Hf4CO3 (P4/mmm)

Hf4CO3 was modelled from Hf4CN3 (P4/mmm; itself made from HfN by substitution) by replacing N by O.

r2SCAN: meta-GGA DFT (our DFT code), gave the structure
MACE-MPA-0: machine-learned potential, relaxed for itself
LAK: meta-GGA DFT (VASP), relaxed for itself
mBEEF: meta-GGA DFT (VASP), relaxed for itself

Computing times, on virtual CPUs of a shared AMD EPYC server
Method | k-points | One run
r2SCAN (our DFT code) | 12×12×4 | 50 s on 1 CPU
LAK (VASP) | 12×12×4 | not given
mBEEF (VASP) | 12×12×4 | not given
HSE06 (our DFT code) | 10×10×3 | 47 s on 4 CPUs
HISS (our DFT code) | 10×10×3 | 44 s on 4 CPUs
MACE-MPA-0 | n/a | under 1 s on 1 CPU
One run is the wall time to compute the 8-atom cell from scratch, at fixed geometry with those k-points, plus any analysis of its bands, orbitals and charges, which differs between methods.

A machine-learned potential finds that this structure, once disturbed, distorts and gains at least 164 meV per atom. The formation energy's elemental references include diamond-cubic C. mBEEF is a meta-GGA that was fitted to molecules, solids and adsorption together. The density of states is a broadened average over interpolated bands, and can be 20% or more from the value at the Fermi level itself.

data_Hf4CO3
_symmetry_space_group_name_H-M 'P4/mmm'
_symmetry_Int_Tables_number 123
_cell_length_a 3.233
_cell_length_b 3.233
_cell_length_c 9.117
_cell_angle_alpha 90
_cell_angle_beta 90
_cell_angle_gamma 90
loop_
_atom_site_label
_atom_site_fract_x
_atom_site_fract_y
_atom_site_fract_z
C1 0 0 0
O1 0 0 0.5
O2 0.5 0.5 0.2467
Hf1 0 0 0.2464
Hf2 0.5 0.5 0.5
Hf3 0.5 0.5 0

Property | r2SCAN | MACE-MPA-0 | LAK | mBEEF
Formation energy (eV/atom) | −1.964 | −2.100 | −1.914 | −1.930
Volume per atom (Å³) | 11.91 | 11.84 | 12.15 | 11.60
Bulk modulus (GPa) | n/a | 230 | n/a | n/a
Density of states at E_F (states/eV per atom) | 0.39 | n/a | 0.40 | 0.38

It has no band gap in r2SCAN, and the states at the Fermi level are mainly Hf d. It has none in HSE06 or HISS either.

At 0 K, PBEsol in our DFT code finds it unstable, with imaginary vibration at the zone centre (down to 105i cm⁻¹).